Crystal record: Pt2InGaSi2 (P-4m2)

This crystal was built from PtGaSi (P4/nmm) by making a 1 + 1 superlattice of Ga and In (100) planes (on the ordered crystal's own axes).

Method
The geometry is from r2SCAN (VASP, 450 eV cutoff) under symmetry constraints. Single-point runs followed with the hybrid HSE06 (VASP). Values from the machine-learned potential SevenNet-l3i5 follow a separate relaxation.

Computing times, on virtual CPUs of a shared Intel Xeon server
Method | k-points | One run
r2SCAN (VASP) | 9×9×6 | not given
r2SCAN (GPAW) | 9×9×6 | 2.8 min on 6 CPUs
r2SCAN-L (VASP) | 9×9×6 | not given
HSE06 (VASP) | 8×8×6 | not given
SevenNet-l3i5 | n/a | under 1 s on 1 CPU
One run is the wall time to compute the 6-atom cell from scratch, at fixed geometry with those k-points, plus any analysis of its bands, orbitals and charges, which differs between methods. HSE06 (VASP) takes its exact exchange from every second k-point along each axis.

HSE06 tends to make a metal's bands too wide and its moments too large, so a GGA is often nearer to measurement. The density of states is a broadened average over interpolated bands, and can be 20% or more from the value at the Fermi level itself. The k-mesh alone can make changes of about 3% in the density of states, so its trend here is hardly resolved.

Structure
data_Pt2InGaSi2
_symmetry_space_group_name_H-M 'P-4m2'
_symmetry_Int_Tables_number 115
_cell_length_a 4.16
_cell_length_b 4.16
_cell_length_c 6.143
_cell_angle_alpha 90
_cell_angle_beta 90
_cell_angle_gamma 90
loop_
_atom_site_label
_atom_site_fract_x
_atom_site_fract_y
_atom_site_fract_z
Si1 0 0 0.5
Si2 0.5 0.5 0.5
In1 0 0 0
Ga1 0.5 0.5 0
Pt1 0 0.5 0.2921

Properties
Property | r2SCAN | HSE06 | SevenNet-l3i5
Formation energy (eV/atom) | −0.531 | n/a | −0.495
Volume per atom (Å³) | 17.72 | n/a | 18.26
Bulk modulus (GPa) | n/a | n/a | 99
Density of states within 0.4 eV of E_F (states/eV per atom) | 0.31 | 0.26 | n/a

It has no band gap in r2SCAN. It has none in HSE06 either.

Stability
At 0 K, SevenNet-l3i5 finds no imaginary vibration in a supercell of 48 atoms.